Relaxed structures from a DFT study of As on Se's site in GeSe2 (I-42d)

They can include metastable forms and reference structures, such as a clean host or a free molecule. Learned potentials proposed many of the starting structures, and made any amorphous part.

A periodic cell (AsGe16Se31, charge +1), relaxed in r2SCAN+rVV10 with forces of up to 0.11 eV/Å left:
48
Lattice="-11.5864 0 0 0 -11.5864 0 -5.7932 -5.7932 9.6418" pbc="T T T"
Ge -5.741 -5.759 0.021
Ge -6.005 -11.476 0.192
Se -1.254 -7.384 1.081
Se -4.453 -10.062 1.226
Se -10.146 -4.308 1.185
Se -4.298 -4.303 1.204
Se -1.482 -1.416 1.174
As -9.711 -10.748 1.263
Se -7.208 -7.136 1.287
Se -7.278 -1.548 1.29
Ge -11.264 -8.801 2.181
Ge -11.652 -2.91 2.36
Ge -5.776 -8.565 2.511
Ge -5.74 -2.928 2.466
Se -12.869 -10.106 3.442
Se -10.264 -13 3.608
Se -10.121 -7.248 3.557
Se -4.215 -7.188 3.625
Se -13.04 -4.378 3.581
Se -7.292 -4.302 3.628
Se -4.309 -13.04 3.651
Se -7.188 -10.037 3.716
Ge -14.257 -8.63 4.719
Ge -8.703 -14.383 4.797
Ge -14.456 -2.935 4.83
Ge -8.745 -8.643 4.866
Se -4.088 -10.188 5.832
Se -7.258 -12.96 6.005
Se -10.178 -10.137 6.015
Se -10.16 -4.259 5.988
Se -4.415 -4.339 5.971
Se -12.959 -13.238 6.146
Se -12.962 -7.101 6.06
Se -7.376 -7.234 6.163
Ge -14.339 -11.612 7.189
Ge -8.708 -11.543 7.236
Ge -14.7 -5.909 7.164
Ge -8.765 -5.671 7.279
Se -16.137 -7.479 8.125
Se -15.925 -12.963 8.323
Se -12.987 -10.137 8.439
Se -7.253 -10.113 8.443
Se -10.412 -6.993 8.416
Se -7.188 -15.942 8.48
Se -10.102 -13.016 8.471
Se -13.817 -15.959 8.986
Ge -5.743 -5.962 9.513
Ge -5.761 -11.553 9.583

A periodic cell (AsGe16Se31, net moment 1 μB), relaxed in r2SCAN+rVV10 with forces of up to 0.10 eV/Å left:
48
Lattice="-11.5864 0 0 0 -11.5864 0 -5.7932 -5.7932 9.6418" pbc="T T T"
Ge -5.826 -11.577 0.002
Ge -5.796 -5.798 0.01
Se -1.428 -1.449 1.147
Se -4.392 -10.134 1.208
Se -1.408 -7.255 1.205
Se -7.243 -7.229 1.232
Se -4.367 -4.353 1.222
Se -10.152 -4.345 1.2
Se -7.247 -1.467 1.198
As -9.966 -10.248 1.276
Ge -11.518 -8.712 2.376
Ge -5.808 -8.682 2.435
Ge -11.601 -2.888 2.381
Ge -5.801 -2.897 2.421
Se -10.163 -13.02 3.595
Se -4.341 -13.036 3.603
Se -13.014 -10.131 3.584
Se -4.328 -7.263 3.614
Se -13.032 -4.335 3.592
Se -7.255 -4.322 3.635
Se -7.233 -10.106 3.687
Se -10.16 -7.226 3.652
Ge -8.707 -14.45 4.817
Ge -14.455 -8.714 4.802
Ge -2.893 -2.898 4.8
Ge -8.716 -8.656 4.853
Se -13.039 -13.065 6.038
Se -7.27 -13.014 6.026
Se -4.307 -10.173 6.005
Se -13.028 -7.248 6.001
Se -4.331 -4.358 5.981
Se -10.146 -4.314 6.029
Se -10.144 -10.128 6.052
Se -7.268 -7.23 6.057
Ge -14.469 -11.609 7.234
Ge -14.504 -5.834 7.189
Ge -8.694 -5.749 7.237
Ge -8.703 -11.573 7.251
Se -15.994 -7.268 8.323
Se -13.091 -15.956 8.427
Se -7.239 -15.916 8.439
Se -15.948 -13.036 8.429
Se -13.031 -10.158 8.435
Se -7.241 -10.134 8.437
Se -10.146 -7.192 8.442
Se -10.128 -13.029 8.463
Ge -5.799 -11.582 9.637
Ge -17.337 -5.778 9.613

A periodic cell (AsGe16Se31, charge +1), relaxed in r2SCAN+rVV10:
48
Lattice="-11.5864 0 0 0 -11.5864 0 -5.7932 -5.7932 9.6418" pbc="T T T"
Ge -11.533 -5.911 0.044
Se -1.632 -1.541 0.994
Se -4.285 -4.343 1.142
Se -7.193 -1.508 1.122
Se -4.372 -10.121 1.211
Se -1.236 -7.521 1.228
Se -7.201 -7.196 1.237
Se -10.173 -4.331 1.208
As -9.909 -10.937 1.69
Ge -11.772 -2.916 2.233
Ge -5.714 -2.896 2.337
Ge -5.759 -8.636 2.438
Ge -11.395 -8.984 2.503
Se -10.449 -12.811 3.479
Se -7.306 -4.246 3.49
Se -4.302 -13.054 3.586
Se -10.113 -7.333 3.624
Se -4.268 -7.231 3.608
Se -12.982 -4.36 3.639
Se -13.041 -10.202 3.702
Se -7.153 -10.074 3.707
Ge -8.631 -14.299 4.673
Ge -14.46 -8.694 4.845
Ge -2.912 -2.942 4.816
Ge -8.63 -8.645 4.901
Se -7.203 -12.934 5.93
Se -10.079 -4.196 5.874
Se -13.02 -13.148 6.045
Se -4.302 -10.198 6.02
Se -13.028 -7.215 6.038
Se -4.385 -4.376 5.986
Se -10.083 -10.112 6.082
Se -7.223 -7.158 6.073
Ge -14.428 -11.632 7.215
Ge -14.562 -5.843 7.216
Ge -8.639 -5.612 7.183
Ge -8.67 -11.607 7.251
Se -16.003 -7.369 8.293
Se -10.22 -7.01 8.287
Se -15.871 -13.076 8.433
Se -10.09 -13.08 8.44
Se -12.984 -10.184 8.401
Se -7.133 -15.904 8.502
Se -7.188 -10.255 8.496
Se -13.332 -15.919 8.611
Ge -11.659 -17.271 9.639
Ge -11.534 -11.609 9.618
Ge -5.788 -5.957 9.628

A periodic cell (AsGe16Se31, net moment 1 μB), relaxed in r2SCAN+rVV10 with forces of up to 0.12 eV/Å left:
48
Lattice="-11.5864 0 0 0 -11.5864 0 -5.7932 -5.7932 9.6418" pbc="T T T"
Ge -5.855 -11.532 0.021
Ge -5.818 -5.764 0.01
Ge -0.026 -5.78 0.011
Se -1.488 -1.44 1.147
Se -4.412 -10.098 1.226
Se -7.258 -7.194 1.239
Se -1.427 -7.248 1.223
Se -10.183 -4.325 1.214
Se -4.382 -4.326 1.224
Se -7.27 -1.447 1.193
As -9.998 -10.279 1.333
Ge -11.534 -8.705 2.4
Ge -11.65 -2.871 2.382
Ge -5.818 -2.866 2.413
Ge -5.822 -8.638 2.451
Se -10.219 -12.991 3.6
Se -4.367 -13.01 3.609
Se -13.044 -10.088 3.619
Se -4.342 -7.221 3.629
Se -13.075 -4.316 3.604
Se -7.28 -4.29 3.622
Se -7.239 -10.069 3.701
Se -10.173 -7.202 3.654
Ge -2.931 -14.461 4.814
Ge -8.73 -14.415 4.801
Ge -14.489 -8.677 4.835
Ge -8.726 -8.622 4.867
Se -13.06 -13.045 6.036
Se -7.295 -12.981 6.014
Se -4.342 -10.153 6.021
Se -13.057 -7.21 6.027
Se -10.162 -4.268 6.028
Se -4.376 -4.319 6.007
Se -10.157 -10.097 6.061
Se -7.289 -7.191 6.078
Ge -14.489 -11.593 7.237
Ge -14.543 -5.797 7.208
Ge -8.72 -5.701 7.247
Ge -8.727 -11.554 7.256
Se -16.028 -7.237 8.343
Se -15.963 -13.016 8.443
Se -13.063 -10.132 8.44
Se -10.181 -7.143 8.445
Se -13.135 -15.917 8.453
Se -7.258 -15.88 8.456
Se -10.158 -13.008 8.466
Se -7.26 -10.129 8.45
Ge -5.796 -17.344 9.639

A periodic cell (AsGe16Se31, charge -1), relaxed in r2SCAN+rVV10:
48
Lattice="-11.5864 0 0 0 -11.5864 0 -5.7932 -5.7932 9.6418" pbc="T T T"
Ge -11.606 -5.847 0.043
Ge -11.498 -11.516 0.061
Se -1.435 -1.469 1.115
As -9.995 -10.083 1.161
Se -4.36 -10.143 1.198
Se -7.232 -7.251 1.196
Se -10.166 -4.353 1.202
Se -4.355 -4.355 1.213
Se -7.238 -1.44 1.21
Se -1.461 -7.203 1.31
Ge -11.531 -8.759 2.354
Ge -5.794 -8.692 2.413
Ge -11.602 -2.864 2.366
Ge -5.797 -2.896 2.407
Se -10.119 -13.019 3.553
Se -4.344 -13.042 3.606
Se -13.044 -10.141 3.603
Se -7.233 -10.111 3.644
Se -4.35 -7.264 3.623
Se -13.015 -4.301 3.623
Se -7.247 -4.331 3.609
Se -10.191 -7.247 3.661
Ge -14.482 -14.471 4.826
Ge -8.71 -8.658 4.817
Ge -2.894 -8.723 4.808
Ge -8.716 -2.889 4.8
Se -13.063 -13.024 6.049
Se -7.26 -13.042 6.007
Se -10.123 -10.15 6.017
Se -4.36 -10.135 6.038
Se -13.058 -7.237 5.989
Se -10.143 -4.342 6.006
Se -4.335 -4.343 6.012
Se -7.268 -7.255 6.062
Ge -8.686 -11.592 7.225
Ge -14.504 -5.822 7.22
Ge -8.69 -5.767 7.247
Ge -14.522 -11.588 7.261
Se -13.032 -15.957 8.399
Se -10.136 -13.023 8.44
Se -7.204 -10.186 8.421
Se -13.031 -10.143 8.431
Se -15.975 -7.237 8.383
Se -10.168 -7.228 8.411
Se -7.237 -15.952 8.455
Se -15.889 -13.073 8.525
Ge -11.591 -11.584 9.638
Ge -11.596 -5.793 9.63

A periodic cell (AsGe32Se63, charge +1), relaxed in r2SCAN+rVV10:
96
Lattice="0 -11.5864 -9.6418 -11.5864 0 -9.6418 11.5864 0 -9.6418" pbc="T T T"
Se -1.281 -10.156 -25.469
Se -4.243 -10.086 -23.065
Se -1.364 -7.238 -22.955
Se 1.456 -10.117 -22.906
Ge 2.879 -11.567 -21.684
Ge -2.975 -11.513 -21.674
Ge -2.852 -5.831 -21.75
Se 4.34 -10.144 -20.484
Se -4.312 -7.246 -20.517
Se 1.485 -7.215 -20.48
Se -1.429 -4.371 -20.533
Se -1.516 -10.123 -20.436
Se -8.08 -10.164 -19.908
Ge 0.044 -0.184 -19.363
Ge -0.028 -11.573 -19.284
Ge -5.728 -5.775 -19.309
Ge 0.019 -5.783 -19.296
Ge -6.032 -11.506 -19.104
Se -4.47 -10.074 -18.104
Se 1.425 -10.128 -18.096
Se 7.251 -10.149 -18.114
Se -1.424 -7.202 -18.07
Se 4.378 -7.217 -18.055
Se -4.3 -4.322 -18.101
Se 1.433 -4.332 -18.054
Se -1.46 -1.478 -18.069
As -9.754 -10.732 -17.976
Se -7.209 -7.147 -18.047
Ge -11.278 -8.802 -17.058
Ge 0.001 -8.676 -16.883
Ge 5.833 -8.689 -16.9
Ge -5.751 -2.882 -16.893
Ge -5.795 -8.584 -16.809
Ge 5.796 -2.955 -16.836
Ge -0.053 -2.942 -16.849
Se 7.348 -7.265 -15.76
Se -1.5 -10.101 -15.721
Se 4.364 -10.14 -15.721
Se -10.052 -7.265 -15.729
Se 1.459 -7.261 -15.659
Se -4.335 -1.437 -15.657
Se -7.192 -10.083 -15.625
Se -4.304 -7.182 -15.642
Se 4.3 -4.358 -15.649
Se -7.185 -4.29 -15.634
Se -1.481 -4.346 -15.595
Se 1.314 -1.473 -15.563
Ge 8.859 -8.686 -14.601
Ge 2.914 -8.725 -14.493
Ge -8.664 -8.659 -14.42
Ge -2.88 -8.659 -14.445
Ge -2.928 -2.882 -14.413
Ge 2.897 -2.882 -14.439
Se 1.364 -10.123 -13.341
Se -10.085 -4.392 -13.342
Se 1.503 -4.393 -13.256
Se 7.272 -4.382 -13.283
Se 4.326 -1.41 -13.265
Se -4.31 -10.1 -13.226
Se 4.382 -7.374 -13.212
Se -7.208 -7.247 -13.209
Se -1.441 -7.224 -13.231
Se -4.357 -4.324 -13.195
Se -7.299 -1.345 -13.232
Se -1.535 -1.46 -13.12
Ge 2.971 -5.838 -12.071
Ge -8.656 -5.778 -12.048
Ge -2.89 -5.78 -12.027
Se -10.336 -1.688 -11.095
Se 1.452 -7.227 -10.891
Se 4.381 -4.368 -10.872
Se 1.416 -1.421 -10.861
Se 7.243 -1.439 -10.893
Se -4.684 -1.216 -10.922
Se -1.372 -10.225 -10.84
Se -4.321 -7.224 -10.816
Se -7.239 -4.332 -10.828
Se -1.448 -4.349 -10.808
Ge 0.037 -5.783 -9.659
Ge 5.805 -0.003 -9.669
Ge -5.78 -5.781 -9.637
Se -1.263 -7.388 -8.508
Se -4.338 -4.312 -8.46
Se 1.465 -4.33 -8.454
Se 4.379 -1.466 -8.467
Se -1.46 -1.432 -8.431
Se -7.325 -1.546 -8.346
Ge -0.005 -2.903 -7.264
Se -1.438 -4.35 -6.061
Se 1.44 -1.456 -6.064
Se -4.386 -1.477 -6.011
Ge -2.901 -2.922 -4.857
Ge 2.908 -2.86 -4.847
Se -1.472 -1.443 -3.699
Ge 2.628 -0.094 -2.453
Ge -2.875 -0.01 -2.436

A periodic cell (AsGe32Se63, net moment 1 μB), relaxed in r2SCAN+rVV10:
96
Lattice="0 -11.5864 -9.6418 -11.5864 0 -9.6418 11.5864 0 -9.6418" pbc="T T T"
Se -1.443 -10.131 -25.322
Ge -2.884 -8.697 -24.11
Se -4.338 -10.138 -22.909
Se 1.459 -10.126 -22.889
Se -1.458 -7.239 -22.901
Ge -2.908 -11.584 -21.695
Ge 2.892 -11.582 -21.69
Se -7.28 -10.171 -20.502
Se 4.343 -10.152 -20.481
Se -1.458 -10.149 -20.49
Se -4.352 -7.239 -20.498
Se 1.45 -7.219 -20.493
Se -1.451 -4.356 -20.501
Ge -11.53 -11.571 -19.287
Ge -5.809 -11.582 -19.287
Ge -0.002 -5.786 -19.288
As -9.957 -10.184 -18.052
Se -4.372 -10.137 -18.076
Se 1.433 -10.141 -18.084
Se 7.232 -10.14 -18.087
Se -7.249 -7.234 -18.066
Se -1.438 -7.24 -18.083
Se 4.354 -7.239 -18.078
Se -4.363 -4.353 -18.091
Se 1.433 -4.339 -18.078
Se -1.432 -1.436 -18.12
Ge -11.523 -8.726 -16.884
Ge -5.804 -8.684 -16.868
Ge -0.002 -8.691 -16.877
Ge 5.798 -8.69 -16.879
Ge -0.018 -2.886 -16.895
Se -1.456 -10.127 -15.675
Se 4.347 -10.136 -15.686
Se -4.354 -7.252 -15.662
Se 1.45 -7.252 -15.679
Se 7.246 -7.259 -15.669
Se -7.234 -4.342 -15.686
Se -1.444 -4.33 -15.672
Se 4.324 -4.33 -15.691
Se -4.343 -1.458 -15.676
Se 1.412 -1.451 -15.656
Se -7.255 -10.111 -15.649
Se -10.176 -7.224 -15.611
Ge -2.895 -8.686 -14.463
Ge 2.899 -8.697 -14.482
Ge -8.682 -2.91 -14.478
Ge -2.899 -2.896 -14.468
Ge 2.896 -2.888 -14.468
Ge -8.702 -8.657 -14.448
Se 1.465 -10.152 -13.285
Se -4.33 -10.135 -13.258
Se -1.459 -7.23 -13.268
Se 4.333 -7.248 -13.272
Se -10.123 -4.348 -13.266
Se -4.333 -4.343 -13.256
Se 1.452 -4.343 -13.26
Se 7.25 -4.345 -13.267
Se -7.245 -1.446 -13.297
Se 4.328 -1.444 -13.258
Se -7.25 -7.237 -13.236
Se -1.471 -1.459 -13.242
Ge -2.884 -11.584 -12.057
Ge -2.895 -5.793 -12.051
Ge 2.896 -5.804 -12.062
Ge 8.684 -5.798 -12.058
Ge -8.683 -5.778 -12.044
Se 1.418 -7.236 -10.866
Se -1.442 -4.356 -10.851
Se -10.185 -1.48 -10.928
Se -4.368 -1.432 -10.857
Se 1.445 -1.44 -10.851
Se 7.247 -1.439 -10.865
Se -1.439 -10.154 -10.846
Se -4.339 -7.232 -10.845
Se 4.323 -4.363 -10.836
Se -7.236 -4.346 -10.836
Ge 5.802 -0.006 -9.652
Ge -5.79 -5.795 -9.64
Ge -0.016 -5.805 -9.631
Ge 5.785 -5.804 -9.647
Ge -0.005 -0.002 -9.648
Se 4.357 -1.453 -8.45
Se -1.417 -7.267 -8.411
Se 1.436 -4.357 -8.444
Se -4.36 -4.338 -8.437
Se -1.436 -1.455 -8.442
Se -7.249 -1.448 -8.446
Ge -5.801 -2.889 -7.238
Ge -0.002 -2.91 -7.238
Ge 5.797 -2.896 -7.242
Se -1.454 -4.34 -6.031
Se -4.356 -1.452 -6.029
Se 1.45 -1.474 -6.035
Ge -2.903 -2.895 -4.832
Se -1.46 -1.453 -3.63
Ge 2.877 -0.042 -2.437

A periodic cell (AsGe32Se63, charge -1), relaxed in r2SCAN+rVV10:
96
Lattice="0 -11.5864 -9.6418 -11.5864 0 -9.6418 11.5864 0 -9.6418" pbc="T T T"
Se -1.453 -10.124 -25.329
Ge -2.89 -8.716 -24.115
Se -4.342 -10.135 -22.877
Se 1.467 -10.142 -22.903
Se -1.466 -7.244 -22.907
Ge 8.701 -11.573 -21.669
Ge -2.897 -5.803 -21.695
Se -7.219 -10.166 -20.523
Se -1.445 -10.153 -20.486
Se 4.335 -10.155 -20.475
Se -4.353 -7.234 -20.487
Se 1.445 -7.225 -20.491
Se -1.461 -4.356 -20.482
Ge -5.799 -5.797 -19.277
Ge -0.001 -5.788 -19.281
Ge -11.487 -11.517 -19.212
Se -1.426 -1.483 -18.164
As -9.965 -10.122 -18.095
Se -4.361 -10.137 -18.076
Se 1.441 -10.14 -18.079
Se 7.236 -10.141 -18.077
Se -1.435 -7.251 -18.084
Se -7.234 -7.245 -18.069
Se 4.361 -7.25 -18.086
Se 1.431 -4.354 -18.065
Se -4.355 -4.346 -18.079
Ge -11.497 -8.768 -16.937
Ge -5.79 -8.685 -16.86
Ge 0.004 -8.693 -16.872
Ge 5.796 -8.696 -16.869
Ge -5.788 -2.902 -16.865
Ge -0.013 -2.868 -16.896
Se -1.441 -10.131 -15.667
Se 4.335 -10.131 -15.676
Se 1.454 -7.253 -15.675
Se -4.321 -7.25 -15.676
Se -7.243 -4.343 -15.672
Se -1.426 -4.33 -15.664
Se 4.336 -4.327 -15.67
Se -4.336 -1.461 -15.672
Se 1.474 -1.436 -15.717
Se -7.218 -10.112 -15.628
Se 7.222 -7.262 -15.642
Se -10.187 -7.249 -15.612
Ge -8.703 -8.663 -14.466
Ge -2.893 -8.697 -14.456
Ge 2.896 -8.693 -14.459
Ge -8.681 -2.898 -14.462
Ge -2.885 -2.901 -14.471
Ge 2.869 -2.893 -14.47
Se -4.333 -10.148 -13.267
Se -1.456 -7.245 -13.26
Se 4.323 -7.226 -13.264
Se -10.119 -4.342 -13.254
Se -4.315 -4.349 -13.254
Se 7.252 -4.345 -13.255
Se -1.461 -1.452 -13.251
Se 4.324 -1.466 -13.251
Se -7.246 -1.435 -13.284
Se 1.466 -10.135 -13.247
Se -7.25 -7.253 -13.227
Se 1.447 -4.346 -13.248
Ge -2.899 -0.001 -12.05
Ge 2.894 -0.003 -12.052
Ge -8.683 -5.789 -12.046
Ge -2.885 -5.801 -12.04
Ge 2.87 -5.805 -12.032
Ge -8.703 -0.028 -12.045
Se -10.183 -1.447 -10.901
Se 7.222 -1.44 -10.863
Se -1.447 -10.164 -10.815
Se 1.491 -7.268 -10.774
Se -4.338 -7.237 -10.84
Se -7.24 -4.351 -10.834
Se -1.419 -4.38 -10.845
Se 4.338 -4.364 -10.841
Se -4.328 -1.444 -10.826
Se 1.453 -1.442 -10.836
Ge -5.787 -5.795 -9.642
Ge -0.008 -5.837 -9.604
Ge -5.793 -0.006 -9.642
Ge 0.002 -0.003 -9.638
Ge 5.796 -0.003 -9.638
Se -4.353 -4.351 -8.428
Se 1.433 -4.337 -8.447
Se -7.241 -1.438 -8.429
Se -1.435 -1.44 -8.421
Se 4.36 -1.444 -8.418
Se -1.435 -7.204 -8.333
Ge -5.8 -2.896 -7.235
Ge -0.001 -2.906 -7.227
Se -1.461 -4.338 -6.03
Se -4.355 -1.46 -6.022
Se 1.444 -1.466 -6.019
Ge -2.896 -2.891 -4.818
Se -1.466 -1.451 -3.605

A periodic cell (AsGe16Se31, charge +1), relaxed in r2SCAN+rVV10 with forces of up to 0.10 eV/Å left:
48
Lattice="-11.5864 0 0 0 -11.5864 0 -5.7932 -5.7932 9.6418" pbc="T T T"
Ge -0.006 -0.143 0.006
Ge -11.55 -5.902 0.061
Se -1.658 -1.531 0.985
Se -7.191 -1.477 1.105
Se -4.377 -10.1 1.214
Se -1.247 -7.518 1.247
Se -7.211 -7.17 1.246
Se -10.202 -4.323 1.235
Se -4.291 -4.326 1.151
As -9.925 -10.93 1.72
Ge -11.808 -2.895 2.236
Ge -5.725 -2.87 2.326
Ge -5.764 -8.613 2.436
Ge -11.411 -8.974 2.536
Se -10.464 -12.781 3.476
Se -7.32 -4.218 3.477
Se -4.329 -13.022 3.585
Se -10.121 -7.318 3.638
Se -4.272 -7.211 3.605
Se -13.017 -4.332 3.642
Se -13.069 -10.18 3.727
Se -7.154 -10.045 3.714
Ge -8.626 -14.271 4.677
Ge -2.946 -2.911 4.82
Ge -14.48 -8.668 4.866
Ge -8.633 -8.626 4.917
Se -7.197 -12.909 5.933
Se -10.075 -4.163 5.88
Se -4.33 -10.165 6.04
Se -13.043 -7.189 6.05
Se -4.408 -4.36 5.979
Se -13.053 -13.12 6.052
Se -10.085 -10.085 6.111
Se -7.218 -7.141 6.076
Ge -14.452 -11.602 7.229
Ge -14.574 -5.809 7.223
Ge -8.632 -5.588 7.18
Ge -8.682 -11.604 7.259
Se -16.015 -7.337 8.3
Se -10.228 -6.976 8.274
Se -10.117 -13.063 8.447
Se -13.004 -10.157 8.414
Se -7.152 -15.882 8.525
Se -15.88 -13.055 8.45
Se -7.21 -10.252 8.511
Se -13.319 -15.874 8.58
Ge -11.664 -17.233 9.624
Ge -11.548 -11.581 9.626

A periodic cell (AsGe32Se63, charge +1), relaxed in r2SCAN+rVV10:
96
Lattice="0 -11.5864 -9.6418 -11.5864 0 -9.6418 11.5864 0 -9.6418" pbc="T T T"
Ge 0.165 -9.013 -26.38
Se -1.525 -10.228 -25.229
Ge -2.931 -8.707 -24.088
Se -4.379 -10.145 -22.873
Se 1.481 -10.088 -22.863
Se -1.475 -7.269 -22.906
Ge -2.943 -11.571 -21.648
Ge 2.886 -11.546 -21.646
Se -1.467 -4.373 -20.568
Se -1.459 -10.148 -20.474
Se 4.346 -10.118 -20.46
Se -4.396 -7.212 -20.519
Se 1.474 -7.203 -20.465
Se -7.511 -10.125 -20.348
Ge 5.806 -11.569 -19.283
Ge -5.89 -11.499 -19.272
Ge -0.03 -5.78 -19.321
Ge 5.798 -5.787 -19.266
Ge -0.017 -0.208 -19.269
Se -1.676 -1.59 -18.302
Se -4.399 -10.091 -18.1
Se 1.421 -10.124 -18.078
Se 7.244 -10.135 -18.074
Se -7.249 -7.183 -18.089
Se -1.467 -7.208 -18.102
Se 4.354 -7.216 -18.052
Se -4.362 -4.325 -18.112
Se 1.35 -4.269 -18.088
As -9.967 -10.983 -17.536
Ge -0.243 -2.899 -17.007
Ge -0.027 -8.663 -16.899
Ge 5.798 -8.682 -16.875
Ge -5.781 -8.601 -16.882
Se 4.21 -4.204 -15.773
Se 1.045 -1.174 -15.77
Se -1.485 -10.102 -15.708
Se 4.349 -10.109 -15.662
Se -10.137 -7.345 -15.654
Se 7.278 -7.255 -15.702
Se -4.331 -7.186 -15.661
Se 1.421 -7.225 -15.697
Se -7.207 -4.321 -15.661
Se -7.166 -10.062 -15.621
Se -1.444 -4.319 -15.57
Se -4.342 -1.449 -15.642
Ge 2.907 -2.691 -14.553
Ge 2.884 -8.656 -14.496
Ge -2.885 -8.647 -14.472
Ge -8.624 -8.649 -14.393
Ge -2.962 -2.907 -14.396
Se 4.319 -7.137 -13.365
Se 1.44 -4.149 -13.369
Se 1.434 -10.104 -13.298
Se -1.437 -7.22 -13.251
Se -10.096 -4.391 -13.312
Se 7.238 -4.332 -13.296
Se -7.265 -1.423 -13.257
Se 4.343 -1.296 -13.344
Se -4.287 -10.096 -13.23
Se -7.19 -7.217 -13.191
Se -4.36 -4.375 -13.179
Se -1.519 -1.516 -13.134
Ge 2.91 -5.657 -12.166
Ge -2.847 -11.573 -12.067
Ge 8.657 -5.812 -12.1
Ge -8.66 -5.766 -12.027
Ge -2.885 -5.818 -12.001
Se 1.482 -7.158 -11.013
Se -10.216 -1.56 -11.015
Se 4.338 -4.269 -10.891
Se 7.189 -1.404 -10.945
Se -1.369 -10.203 -10.783
Se -4.329 -7.247 -10.787
Se -7.238 -4.321 -10.802
Se -4.459 -1.374 -10.823
Se 1.448 -1.433 -10.844
Se -1.448 -4.439 -10.712
Ge 5.766 -5.745 -9.689
Ge 0.065 -5.889 -9.597
Ge -0.009 0.001 -9.63
Se -1.195 -7.586 -8.482
Se -7.251 -1.468 -8.459
Se 1.468 -4.403 -8.397
Se -4.34 -4.349 -8.414
Se -1.434 -1.468 -8.439
Se 4.369 -1.423 -8.424
Ge -5.761 -2.864 -7.264
Ge 0.008 -2.929 -7.245
Ge 5.807 -2.882 -7.233
Se -1.454 -4.362 -6.054
Se 1.454 -1.473 -6.06
Se -4.35 -1.436 -6.026
Ge -2.894 -2.904 -4.857
Ge 2.911 -2.889 -4.836
Se -1.457 -1.454 -3.661
Ge 2.815 -0.021 -2.438

A periodic cell (AsGe16Se31, charge +1), relaxed in r2SCAN+rVV10:
48
Lattice="-11.5864 0 0 0 -11.5864 0 -5.7932 -5.7932 9.6418" pbc="T T T"
Ge -11.567 -5.833 0.015
Ge -5.763 -5.787 0.018
Ge -5.981 -11.475 0.14
Se -1.554 -1.477 1.129
Se -1.263 -7.44 1.188
Se -10.183 -4.33 1.232
Se -4.323 -4.327 1.206
Se -7.257 -1.545 1.248
Se -4.451 -10.09 1.252
Se -7.221 -7.157 1.298
As -9.791 -10.841 1.484
Ge -11.726 -2.922 2.345
Ge -11.328 -8.882 2.353
Ge -5.751 -2.925 2.45
Ge -5.794 -8.595 2.516
Se -4.326 -13.046 3.647
Se -10.354 -12.915 3.566
Se -12.949 -10.151 3.604
Se -10.14 -7.273 3.626
Se -4.255 -7.206 3.637
Se -7.321 -4.289 3.605
Se -13.036 -4.379 3.652
Se -7.194 -10.055 3.755
Ge -8.698 -14.333 4.75
Ge -14.372 -8.666 4.8
Ge -8.718 -8.634 4.917
Ge -2.918 -2.942 4.855
Se -4.205 -10.197 5.947
Se -7.266 -12.946 5.995
Se -4.424 -4.365 6.011
Se -10.141 -4.204 5.977
Se -13.011 -13.2 6.127
Se -10.142 -10.117 6.101
Se -13.02 -7.156 6.085
Se -7.336 -7.192 6.161
Ge -14.403 -11.627 7.236
Ge -14.673 -5.894 7.231
Ge -8.704 -11.574 7.292
Ge -8.733 -5.627 7.271
Se -16.115 -7.454 8.226
Se -15.911 -13.024 8.421
Se -13.005 -10.153 8.441
Se -10.365 -6.985 8.384
Se -7.185 -15.919 8.529
Se -10.113 -13.055 8.495
Se -7.233 -10.167 8.496
Se -13.678 -15.968 8.906
Ge -5.772 -5.954 9.593

A periodic cell (AsGe16Se31, net moment 1 μB), relaxed in r2SCAN+rVV10:
48
Lattice="-11.5864 0 0 0 -11.5864 0 -5.7932 -5.7932 9.6418" pbc="T T T"
Se -1.466 -1.455 1.106
Se -4.37 -10.125 1.209
Se -1.376 -7.304 1.187
Se -7.217 -7.22 1.216
Se -10.145 -4.328 1.178
Se -4.339 -4.335 1.189
Se -7.221 -1.456 1.164
As -9.966 -10.375 1.359
Ge -11.624 -2.881 2.336
Ge -11.476 -8.746 2.381
Ge -5.781 -8.662 2.428
Ge -5.779 -2.886 2.387
Se -10.2 -12.993 3.559
Se -4.325 -13.035 3.586
Se -13.013 -10.136 3.583
Se -10.15 -7.224 3.648
Se -4.315 -7.24 3.621
Se -13.02 -4.327 3.59
Se -7.268 -4.295 3.578
Se -7.234 -10.082 3.651
Ge -8.702 -14.417 4.769
Ge -14.434 -8.689 4.797
Ge -2.888 -2.895 4.798
Ge -8.693 -8.633 4.852
Se -13.022 -13.058 6.018
Se -7.254 -12.996 5.983
Se -4.293 -10.153 5.992
Se -10.132 -10.117 6.027
Se -13.013 -7.216 6.002
Se -10.122 -4.302 5.983
Se -4.344 -4.338 5.985
Se -7.238 -7.224 6.069
Ge -14.461 -11.609 7.213
Ge -8.69 -11.571 7.219
Ge -14.515 -5.822 7.186
Ge -8.665 -5.716 7.217
Se -16.009 -7.271 8.291
Se -7.22 -15.886 8.444
Se -15.938 -13.038 8.409
Se -10.122 -13.024 8.428
Se -13.034 -10.162 8.431
Se -7.233 -10.159 8.438
Se -10.17 -7.145 8.38
Se -13.165 -15.929 8.485
Ge -11.615 -17.327 9.627
Ge -17.369 -11.599 9.636
Ge -11.568 -11.582 9.632
Ge -17.344 -5.789 9.605
